Relaxed structures: BaAgSn

In BaAgSn, a fraction x of the Ba atoms was replaced by Ca. Every composition used one cell of 12 atoms with 4 of these sites, and the atoms and the lattice relaxed.

BaAgSn (C2), relaxed in r2SCAN (our DFT code):
{"group": "C2", "cell": {"a": 9.63, "b": 8.699, "c": 5.088, "beta": 121.89}, "sites": [["Ag", "4c", 0.2157, 0.6265, 0.216], ["Ba", "2a", 0, 0.9998, 0], ["Ba", "2b", 0, 0.4247, 0.5], ["Sn", "4c", 0.1904, 0.7931, 0.6909]]}

BaAgSn (C2), relaxed in PBEsol (our DFT code):
{"group": "C2", "cell": {"a": 9.494, "b": 8.497, "c": 5.009, "beta": 121.83}, "sites": [["Ag", "4c", 0.2083, 0.626, 0.2085], ["Ba", "2a", 0, 0.0028, 0], ["Ba", "2b", 0, 0.4206, 0.5], ["Sn", "4c", 0.1895, 0.7941, 0.69]]}

BaAgSn (C2), relaxed in BEEF-vdW (VASP):
{"group": "C2", "cell": {"a": 9.693, "b": 8.889, "c": 5.184, "beta": 122.33}, "sites": [["Ag", "4c", 0.217, 0.6266, 0.2173], ["Ba", "2a", 0, 0.9963, 0], ["Ba", "2b", 0, 0.4278, 0.5], ["Sn", "4c", 0.1938, 0.7932, 0.6942]]}

BaAgSn (C2), relaxed in HSE06 (our DFT code):
{"group": "C2", "cell": {"a": 9.63, "b": 8.73, "c": 5.105, "beta": 122.01}, "sites": [["Ag", "4c", 0.2172, 0.6265, 0.2175], ["Ba", "2a", 0, 0.9979, 0], ["Ba", "2b", 0, 0.4267, 0.5], ["Sn", "4c", 0.1904, 0.793, 0.6909]]}

Ba3CaAg4Sn4 (C2), relaxed in PBEsol (our DFT code):
{"group": "C2", "cell": {"a": 9.358, "b": 8.393, "c": 9.345, "beta": 116.07}, "sites": [["Ag", "4c", 0.1044, 0.8739, 0.3892], ["Ag", "4c", 0.1052, 0.3726, 0.8987], ["Ba", "2b", 0, 0.4959, 0.5], ["Ba", "4c", 0.2477, 0.0807, 0.7488], ["Ca", "2a", 0, 0.0107, 0], ["Sn", "4c", 0.1521, 0.7033, 0.8545], ["Sn", "4c", 0.1546, 0.2026, 0.3374]]}

BaCaAg2Sn2 (C2), relaxed in r2SCAN (our DFT code):
{"group": "C2", "cell": {"a": 9.339, "b": 8.464, "c": 4.922, "beta": 121.76}, "sites": [["Ag", "4c", 0.2264, 0.6273, 0.2263], ["Ba", "2b", 0, 0.4244, 0.5], ["Ca", "2a", 0, 0.9867, 0], ["Sn", "4c", 0.1948, 0.7989, 0.6947]]}

BaCaAg2Sn2 (C2), relaxed in PBEsol (our DFT code):
{"group": "C2", "cell": {"a": 9.207, "b": 8.304, "c": 4.879, "beta": 121.98}, "sites": [["Ag", "4c", 0.2167, 0.6279, 0.2162], ["Ba", "2b", 0, 0.4203, 0.5], ["Ca", "2a", 0, 0.9893, 0], ["Sn", "4c", 0.1954, 0.7991, 0.6948]]}

BaCaAg2Sn2 (C2), relaxed in BEEF-vdW (VASP):
{"group": "C2", "cell": {"a": 9.407, "b": 8.671, "c": 5.019, "beta": 122.2}, "sites": [["Ag", "4c", 0.2287, 0.6266, 0.2284], ["Ba", "2b", 0, 0.4285, 0.5], ["Ca", "2a", 0, 0.9851, 0], ["Sn", "4c", 0.1983, 0.7983, 0.698]]}

BaCaAg2Sn2 (C2), relaxed in HSE06 (our DFT code):
{"group": "C2", "cell": {"a": 9.326, "b": 8.519, "c": 4.948, "beta": 121.97}, "sites": [["Ag", "4c", 0.2281, 0.6273, 0.2284], ["Ba", "2b", 0, 0.4269, 0.5], ["Ca", "2a", 0, 0.9855, 0], ["Sn", "4c", 0.1955, 0.7983, 0.696]]}

BaCa3Ag4Sn4 (C2), relaxed in PBEsol (our DFT code):
{"group": "C2", "cell": {"a": 8.941, "b": 8.291, "c": 8.937, "beta": 114.58}, "sites": [["Ag", "4c", 0.1388, 0.121, 0.8653], ["Ag", "4c", 0.1417, 0.6258, 0.3503], ["Ba", "2b", 0, 0.3281, 0.5], ["Ca", "2a", 0, 0.8189, 0], ["Ca", "4c", 0.2494, 0.7593, 0.7517], ["Sn", "4c", 0.1001, 0.9532, 0.3963], ["Sn", "4c", 0.1036, 0.4537, 0.9018]]}

CaAgSn (C2), relaxed in r2SCAN (our DFT code):
{"group": "C2", "cell": {"a": 8.743, "b": 8.357, "c": 4.832, "beta": 123.55}, "sites": [["Ag", "4c", 0.2248, 0.6261, 0.2242], ["Ca", "2a", 0, 0.987, 0], ["Ca", "2b", 0, 0.4351, 0.5], ["Sn", "4c", 0.2114, 0.7947, 0.7107]]}

CaAgSn (C2), relaxed in PBEsol (our DFT code):
{"group": "C2", "cell": {"a": 8.621, "b": 8.268, "c": 4.781, "beta": 123.65}, "sites": [["Ag", "4c", 0.2183, 0.374, 0.219], ["Ca", "2a", 0, 0.0125, 0], ["Ca", "2b", 0, 0.5662, 0.5], ["Sn", "4c", 0.2128, 0.2049, 0.7136]]}

CaAgSn (C2), relaxed in BEEF-vdW (VASP):
{"group": "C2", "cell": {"a": 8.857, "b": 8.533, "c": 4.934, "beta": 123.83}, "sites": [["Ag", "4c", 0.2287, 0.6264, 0.2281], ["Ca", "2a", 0, 0.9833, 0], ["Ca", "2b", 0, 0.4386, 0.5], ["Sn", "4c", 0.2155, 0.7945, 0.7148]]}
